Relaxed structures: Nb3W2Mo4

In Nb3W2Mo4, every W atom was replaced by Ti, Ru or Ta. Each began in the structure of Nb3W2Mo4, and the atoms and the lattice relaxed within its symmetry.

Nb3W2Mo4 (P-3m1), relaxed in rev-vdW-DF2 (VASP):
{"group": "P-3m1", "cell": {"a": 4.505, "c": 8.339}, "sites": [["Mo", "2c", 0, 0, 0.3334], ["Mo", "2d", "1/3", "2/3", 0.1108], ["Nb", "1a", 0, 0, 0], ["Nb", "2d", "1/3", "2/3", 0.4393], ["W", "2d", "1/3", "2/3", 0.7816]]}

Nb3Ti2Mo4 (P-3m1), relaxed in PBEsol (our DFT code):
{"group": "P-3m1", "cell": {"a": 4.512, "c": 8.182}, "sites": [["Mo", "2c", 0, 0, 0.3358], ["Mo", "2d", "1/3", "2/3", 0.1099], ["Nb", "1a", 0, 0, 0], ["Nb", "2d", "1/3", "2/3", 0.4322], ["Ti", "2d", "1/3", "2/3", 0.7835]]}

Nb3Ta2Mo4 (P-3m1), relaxed in rev-vdW-DF2 (VASP):
{"group": "P-3m1", "cell": {"a": 4.548, "c": 8.384}, "sites": [["Mo", "2c", 0, 0, 0.3367], ["Mo", "2d", "1/3", "2/3", 0.111], ["Nb", "1a", 0, 0, 0], ["Nb", "2d", "1/3", "2/3", 0.4361], ["Ta", "2d", "1/3", "2/3", 0.7816]]}

Nb3Ti2Mo4 (P-3m1), held on the lattice of Nb3W2Mo4, relaxed in r2SCAN (our DFT code):
{"group": "P-3m1", "cell": {"a": 4.512, "c": 8.353}, "sites": [["Mo", "2c", 0, 0, 0.3362], ["Mo", "2d", "1/3", "2/3", 0.1101], ["Nb", "1a", 0, 0, 0], ["Nb", "2d", "1/3", "2/3", 0.4308], ["Ti", "2d", "1/3", "2/3", 0.7836]]}

Nb3Ti2Mo4 (P-3m1), held on the lattice of Nb3W2Mo4, relaxed in PBEsol (our DFT code):
{"group": "P-3m1", "cell": {"a": 4.482, "c": 8.289}, "sites": [["Mo", "2c", 0, 0, 0.3355], ["Mo", "2d", "1/3", "2/3", 0.1102], ["Nb", "1a", 0, 0, 0], ["Nb", "2d", "1/3", "2/3", 0.4324], ["Ti", "2d", "1/3", "2/3", 0.7831]]}
